Relaxed structures: MgCdSn2O6

In MgCdSn2O6, every Mg atom was replaced by Cu or Zn. Each began in the structure of MgCdSn2O6, and the atoms and the lattice relaxed within its symmetry.

CuCdSn2O6 (R3), spin-polarized, unstable to distortion according to a learned potential, relaxed in PBEsol (VASP):
{"group": "R3", "cell": {"a": 5.41, "c": 14.315}, "sites": [["Cd", "3a", 0, 0, 0.37], ["Cu", "3a", 0, 0, 0.6427], ["O", "9b", 0.0045, 0.3131, 0.2441], ["O", "9b", 0.0279, 0.6273, 0.417], ["Sn", "3a", 0, 0, 0.1523], ["Sn", "3a", 0, 0, 0.8516]]}
